Relaxed structures: Cr3HfTi2N6

One point defect at a time was put into Cr3HfTi2N6: N vacancy (site 2 of 6); N vacancy (site 4 of 6); Cr vacancy (site 1 of 3). The perfect cell has 48 atoms. Its lattice was held, and the atoms relaxed.

A neutral N vacancy (site 2 of 6) in Cr3HfTi2N6 (P3m1), 48-atom cell, spin-polarized, relaxed in r2SCAN:
{"group": "P3m1", "cell": {"a": 6.066, "c": 14.485}, "sites": [["Cr", "1a", 0, 0, 0.0044], ["Cr", "1a", 0, 0, 0.4983], ["Cr", "1b", "1/3", "2/3", 0.662], ["Cr", "3d", 0.3336, 0.1668, 0.6617], ["Cr", "3d", 0.5001, 0.0003, 0.4983], ["Cr", "3d", 0.5004, 0.0008, 0.004], ["Hf", "1c", "2/3", "1/3", 0.8293], ["Hf", "3d", 0.1659, 0.3318, 0.8322], ["N", "1a", 0, 0, 0.2516], ["N", "1b", "1/3", "2/3", 0.4193], ["N", "1b", "1/3", "2/3", 0.9215], ["N", "1c", "2/3", "1/3", 0.0826], ["N", "1c", "2/3", "1/3", 0.5836], ["N", "3d", 0.0002, 0.5001, 0.2515], ["N", "3d", 0.0022, 0.5011, 0.7412], ["N", "3d", 0.1651, 0.3302, 0.5823], ["N", "3d", 0.1666, 0.3331, 0.0827], ["N", "3d", 0.3334, 0.1667, 0.4195], ["N", "3d", 0.3364, 0.1682, 0.9243], ["Ti", "1b", "1/3", "2/3", 0.1702], ["Ti", "1c", "2/3", "1/3", 0.3331], ["Ti", "3d", 0.1669, 0.3339, 0.3339], ["Ti", "3d", 0.3332, 0.1666, 0.1704]]}

A neutral N vacancy (site 2 of 6) in Cr3HfTi2N6 (P3m1), 48-atom cell, spin-polarized, relaxed in PBEsol:
{"group": "P3m1", "cell": {"a": 6.04, "c": 14.031}, "sites": [["Cr", "1a", 0, 0, 0.0074], ["Cr", "1a", 0, 0, 0.4954], ["Cr", "1b", "1/3", "2/3", 0.6616], ["Cr", "3d", 0.3389, 0.1695, 0.6572], ["Cr", "3d", 0.5001, 0.0002, 0.0061], ["Cr", "3d", 0.5004, 0.0008, 0.497], ["Hf", "1c", "2/3", "1/3", 0.829], ["Hf", "3d", 0.1667, 0.3334, 0.8312], ["N", "1a", 0, 0, 0.2524], ["N", "1b", "1/3", "2/3", 0.4233], ["N", "1b", "1/3", "2/3", 0.9231], ["N", "1c", "2/3", "1/3", 0.0821], ["N", "1c", "2/3", "1/3", 0.5829], ["N", "3d", 0.0014, 0.5007, 0.7376], ["N", "3d", 0.1639, 0.3278, 0.5823], ["N", "3d", 0.1669, 0.3339, 0.0818], ["N", "3d", 0.3337, 0.1668, 0.4231], ["N", "3d", 0.335, 0.1675, 0.9252], ["N", "3d", 0.5001, 0.0001, 0.2524], ["Ti", "1b", "1/3", "2/3", 0.1649], ["Ti", "1c", "2/3", "1/3", 0.3405], ["Ti", "3d", 0.167, 0.334, 0.341], ["Ti", "3d", 0.3318, 0.1659, 0.1648]]}

A neutral N vacancy (site 4 of 6) in Cr3HfTi2N6 (P3m1), 48-atom cell, spin-polarized, relaxed in r2SCAN:
{"group": "P3m1", "cell": {"a": 6.066, "c": 14.485}, "sites": [["Cr", "1a", 0, 0, 0.005], ["Cr", "1a", 0, 0, 0.4966], ["Cr", "1b", "1/3", "2/3", 0.6605], ["Cr", "3d", 0.0003, 0.5001, 0.0044], ["Cr", "3d", 0.3335, 0.1667, 0.661], ["Cr", "3d", 0.5017, 0.0035, 0.4977], ["Hf", "1c", "2/3", "1/3", 0.8328], ["Hf", "3d", 0.1665, 0.333, 0.8322], ["N", "1a", 0, 0, 0.2511], ["N", "1a", 0, 0, 0.7428], ["N", "1b", "1/3", "2/3", 0.924], ["N", "1c", "2/3", "1/3", 0.0832], ["N", "1c", "2/3", "1/3", 0.5805], ["N", "3d", 0.0005, 0.5002, 0.7423], ["N", "3d", 0.001, 0.5005, 0.2521], ["N", "3d", 0.1668, 0.3337, 0.0831], ["N", "3d", 0.1681, 0.3361, 0.58], ["N", "3d", 0.3324, 0.1662, 0.4193], ["N", "3d", 0.3333, 0.1667, 0.9239], ["Ti", "1b", "1/3", "2/3", 0.1703], ["Ti", "1c", "2/3", "1/3", 0.3355], ["Ti", "3d", 0.1617, 0.3235, 0.3321], ["Ti", "3d", 0.3358, 0.1679, 0.1704]]}

A neutral N vacancy (site 4 of 6) in Cr3HfTi2N6 (P3m1), 48-atom cell, spin-polarized, relaxed in PBEsol:
{"group": "P3m1", "cell": {"a": 6.04, "c": 14.031}, "sites": [["Cr", "1a", 0, 0, 0.6611], ["Cr", "1c", "2/3", "1/3", 0.0063], ["Cr", "1c", "2/3", "1/3", 0.4951], ["Cr", "3d", 0.0007, 0.5003, 0.6591], ["Cr", "3d", 0.166, 0.332, 0.0047], ["Cr", "3d", 0.1745, 0.349, 0.5026], ["Hf", "1b", "1/3", "2/3", 0.8316], ["Hf", "3d", 0.3332, 0.1666, 0.8309], ["N", "1a", 0, 0, 0.9253], ["N", "1b", "1/3", "2/3", 0.0824], ["N", "1b", "1/3", "2/3", 0.5804], ["N", "1c", "2/3", "1/3", 0.2531], ["N", "1c", "2/3", "1/3", 0.7381], ["N", "3d", 0.1661, 0.3323, 0.2534], ["N", "3d", 0.1667, 0.3334, 0.7372], ["N", "3d", 0.3268, 0.1634, 0.5764], ["N", "3d", 0.3333, 0.1666, 0.0827], ["N", "3d", 0.5003, 0.0006, 0.9253], ["N", "3d", 0.5004, 0.0008, 0.4228], ["Ti", "1a", 0, 0, 0.1642], ["Ti", "1b", "1/3", "2/3", 0.3432], ["Ti", "3d", 0.0017, 0.5008, 0.1669], ["Ti", "3d", 0.3432, 0.1716, 0.3371]]}

A neutral Cr vacancy (site 1 of 3) in Cr3HfTi2N6 (P3m1), 48-atom cell, spin-polarized, relaxed in r2SCAN:
{"group": "P3m1", "cell": {"a": 6.066, "c": 14.485}, "sites": [["Cr", "1a", 0, 0, 0.4957], ["Cr", "1b", "1/3", "2/3", 0.6623], ["Cr", "3d", 0.3317, 0.1658, 0.6619], ["Cr", "3d", 0.5002, 0.0004, 0.4966], ["Cr", "3d", 0.5004, 0.0008, 0.0049], ["Hf", "1c", "2/3", "1/3", 0.8279], ["Hf", "3d", 0.1644, 0.3289, 0.8391], ["N", "1a", 0, 0, 0.2495], ["N", "1a", 0, 0, 0.7445], ["N", "1b", "1/3", "2/3", 0.4185], ["N", "1b", "1/3", "2/3", 0.9262], ["N", "1c", "2/3", "1/3", 0.0819], ["N", "1c", "2/3", "1/3", 0.5812], ["N", "3d", 0.0057, 0.5029, 0.7426], ["N", "3d", 0.166, 0.3319, 0.5808], ["N", "3d", 0.1745, 0.349, 0.0881], ["N", "3d", 0.3341, 0.1671, 0.419], ["N", "3d", 0.3468, 0.1734, 0.9195], ["N", "3d", 0.502, 0.004, 0.2509], ["Ti", "1b", "1/3", "2/3", 0.1707], ["Ti", "1c", "2/3", "1/3", 0.3336], ["Ti", "3d", 0.1651, 0.3303, 0.3341], ["Ti", "3d", 0.3222, 0.1611, 0.1625]]}

A neutral Cr vacancy (site 1 of 3) in Cr3HfTi2N6 (P3m1), 48-atom cell, spin-polarized, relaxed in PBEsol:
{"group": "P3m1", "cell": {"a": 6.04, "c": 14.031}, "sites": [["Cr", "1a", 0, 0, 0.4937], ["Cr", "1b", "1/3", "2/3", 0.6612], ["Cr", "3d", 0.0002, 0.5001, 0.4938], ["Cr", "3d", 0.3324, 0.1662, 0.6615], ["Cr", "3d", 0.5005, 0.001, 0.0075], ["Hf", "1c", "2/3", "1/3", 0.8275], ["Hf", "3d", 0.1645, 0.3291, 0.8384], ["N", "1a", 0, 0, 0.2499], ["N", "1a", 0, 0, 0.7417], ["N", "1b", "1/3", "2/3", 0.4219], ["N", "1b", "1/3", "2/3", 0.9279], ["N", "1c", "2/3", "1/3", 0.0819], ["N", "1c", "2/3", "1/3", 0.58], ["N", "3d", 0.0067, 0.5034, 0.7394], ["N", "3d", 0.1656, 0.3311, 0.5795], ["N", "3d", 0.1718, 0.3436, 0.0853], ["N", "3d", 0.3338, 0.1669, 0.4217], ["N", "3d", 0.3461, 0.173, 0.9228], ["N", "3d", 0.5013, 0.0025, 0.2517], ["Ti", "1b", "1/3", "2/3", 0.1671], ["Ti", "1c", "2/3", "1/3", 0.3381], ["Ti", "3d", 0.1667, 0.3335, 0.3401], ["Ti", "3d", 0.3259, 0.163, 0.1587]]}
